Relaxed structures: Y3AgAl3Ge2

In Y3AgAl3Ge2, every Ag atom was replaced by Li, Cd or Au. Each began in the structure of Y3AgAl3Ge2, and the atoms and the lattice relaxed within its symmetry.

Y3AgAl3Ge2 (P-62m), relaxed in optB88-vdW (VASP):
{"group": "P-62m", "cell": {"a": 7.072, "c": 4.281}, "sites": [["Ag", "1a", 0, 0, 0], ["Al", "3g", 0, 0.7616, 0.5], ["Ge", "2d", "1/3", "2/3", 0.5], ["Y", "3f", 0, 0.4139, 0]]}

Y3AgAl3Ge2 (P-62m), relaxed in OFR2 (VASP):
{"group": "P-62m", "cell": {"a": 6.986, "c": 4.242}, "sites": [["Ag", "1a", 0, 0, 0], ["Al", "3g", 0, 0.7618, 0.5], ["Ge", "2d", "1/3", "2/3", 0.5], ["Y", "3f", 0, 0.4146, 0]]}

Y3AgAl3Ge2 (P-62m), relaxed in r2SCAN+SOC (our DFT code):
{"group": "P-62m", "cell": {"a": 7.033, "c": 4.278}, "sites": [["Ag", "1a", 0, 0, 0], ["Al", "3g", 0, 0.7623, 0.5], ["Ge", "2d", "1/3", "2/3", 0.5], ["Y", "3f", 0, 0.4146, 0]]}

Y3AgAl3Ge2 (P-62m), relaxed in HSE06 (our DFT code):
{"group": "P-62m", "cell": {"a": 7.03, "c": 4.285}, "sites": [["Ag", "1a", 0, 0, 0], ["Al", "3g", 0, 0.7611, 0.5], ["Ge", "2d", "1/3", "2/3", 0.5], ["Y", "3f", 0, 0.415, 0]]}

Y3AgAl3Ge2 (P-62m), relaxed in HSE03 (our DFT code):
{"group": "P-62m", "cell": {"a": 7.037, "c": 4.287}, "sites": [["Ag", "1a", 0, 0, 0], ["Al", "3g", 0, 0.761, 0.5], ["Ge", "2d", "1/3", "2/3", 0.5], ["Y", "3f", 0, 0.415, 0]]}

Y3LiAl3Ge2 (P-62m), relaxed in PBEsol (our DFT code):
{"group": "P-62m", "cell": {"a": 6.948, "c": 4.2}, "sites": [["Al", "3g", 0, 0.7591, 0.5], ["Ge", "2d", "1/3", "2/3", 0.5], ["Li", "1a", 0, 0, 0], ["Y", "3f", 0, 0.4065, 0]]}

Y3LiAl3Ge2 (P-62m), relaxed in optB88-vdW (VASP):
{"group": "P-62m", "cell": {"a": 7.043, "c": 4.231}, "sites": [["Al", "3g", 0, 0.7609, 0.5], ["Ge", "2d", "1/3", "2/3", 0.5], ["Li", "1a", 0, 0, 0], ["Y", "3f", 0, 0.4051, 0]]}

Y3LiAl3Ge2 (P-62m), relaxed in r2SCAN+SOC (our DFT code):
{"group": "P-62m", "cell": {"a": 7.006, "c": 4.235}, "sites": [["Al", "3g", 0, 0.7599, 0.5], ["Ge", "2d", "1/3", "2/3", 0.5], ["Li", "1a", 0, 0, 0], ["Y", "3f", 0, 0.4053, 0]]}

Y3LiAl3Ge2 (P-62m), relaxed in HSE06 (our DFT code):
{"group": "P-62m", "cell": {"a": 7.009, "c": 4.224}, "sites": [["Al", "3g", 0, 0.7592, 0.5], ["Ge", "2d", "1/3", "2/3", 0.5], ["Li", "1a", 0, 0, 0], ["Y", "3f", 0, 0.4049, 0]]}

Y3LiAl3Ge2 (P-62m), relaxed in HSE03 (our DFT code):
{"group": "P-62m", "cell": {"a": 7.013, "c": 4.23}, "sites": [["Al", "3g", 0, 0.7593, 0.5], ["Ge", "2d", "1/3", "2/3", 0.5], ["Li", "1a", 0, 0, 0], ["Y", "3f", 0, 0.4053, 0]]}

Y3CdAl3Ge2 (P-62m), relaxed in PBEsol (our DFT code):
{"group": "P-62m", "cell": {"a": 7.079, "c": 4.227}, "sites": [["Al", "3g", 0, 0.7504, 0.5], ["Cd", "1a", 0, 0, 0], ["Ge", "2d", "1/3", "2/3", 0.5], ["Y", "3f", 0, 0.4124, 0]]}

Y3CdAl3Ge2 (P-62m), relaxed in optB88-vdW (VASP):
{"group": "P-62m", "cell": {"a": 7.176, "c": 4.272}, "sites": [["Al", "3g", 0, 0.75, 0.5], ["Cd", "1a", 0, 0, 0], ["Ge", "2d", "1/3", "2/3", 0.5], ["Y", "3f", 0, 0.4114, 0]]}

Y3CdAl3Ge2 (P-62m), relaxed in r2SCAN+SOC (our DFT code):
{"group": "P-62m", "cell": {"a": 7.131, "c": 4.268}, "sites": [["Al", "3g", 0, 0.7516, 0.5], ["Cd", "1a", 0, 0, 0], ["Ge", "2d", "1/3", "2/3", 0.5], ["Y", "3f", 0, 0.4121, 0]]}

Y3CdAl3Ge2 (P-62m), relaxed in HSE06 (our DFT code):
{"group": "P-62m", "cell": {"a": 7.136, "c": 4.268}, "sites": [["Al", "3g", 0, 0.7501, 0.5], ["Cd", "1a", 0, 0, 0], ["Ge", "2d", "1/3", "2/3", 0.5], ["Y", "3f", 0, 0.412, 0]]}

Y3CdAl3Ge2 (P-62m), relaxed in HSE03 (our DFT code):
{"group": "P-62m", "cell": {"a": 7.141, "c": 4.273}, "sites": [["Al", "3g", 0, 0.7501, 0.5], ["Cd", "1a", 0, 0, 0], ["Ge", "2d", "1/3", "2/3", 0.5], ["Y", "3f", 0, 0.4123, 0]]}

Y3AuAl3Ge2 (P-62m), relaxed in optB88-vdW (VASP):
{"group": "P-62m", "cell": {"a": 7.072, "c": 4.266}, "sites": [["Al", "3g", 0, 0.7633, 0.5], ["Au", "1a", 0, 0, 0], ["Ge", "2d", "1/3", "2/3", 0.5], ["Y", "3f", 0, 0.4143, 0]]}

Y3AuAl3Ge2 (P-62m), relaxed in OFR2 (VASP):
{"group": "P-62m", "cell": {"a": 6.989, "c": 4.223}, "sites": [["Al", "3g", 0, 0.7637, 0.5], ["Au", "1a", 0, 0, 0], ["Ge", "2d", "1/3", "2/3", 0.5], ["Y", "3f", 0, 0.4146, 0]]}

Y3AuAl3Ge2 (P-62m), relaxed in r2SCAN+SOC (our DFT code):
{"group": "P-62m", "cell": {"a": 7.035, "c": 4.25}, "sites": [["Al", "3g", 0, 0.765, 0.5], ["Au", "1a", 0, 0, 0], ["Ge", "2d", "1/3", "2/3", 0.5], ["Y", "3f", 0, 0.4145, 0]]}

Y3AuAl3Ge2 (P-62m), relaxed in HSE06 (our DFT code):
{"group": "P-62m", "cell": {"a": 7.03, "c": 4.259}, "sites": [["Al", "3g", 0, 0.7639, 0.5], ["Au", "1a", 0, 0, 0], ["Ge", "2d", "1/3", "2/3", 0.5], ["Y", "3f", 0, 0.415, 0]]}

Y3AuAl3Ge2 (P-62m), relaxed in HSE03 (our DFT code):
{"group": "P-62m", "cell": {"a": 7.036, "c": 4.261}, "sites": [["Al", "3g", 0, 0.7638, 0.5], ["Au", "1a", 0, 0, 0], ["Ge", "2d", "1/3", "2/3", 0.5], ["Y", "3f", 0, 0.415, 0]]}
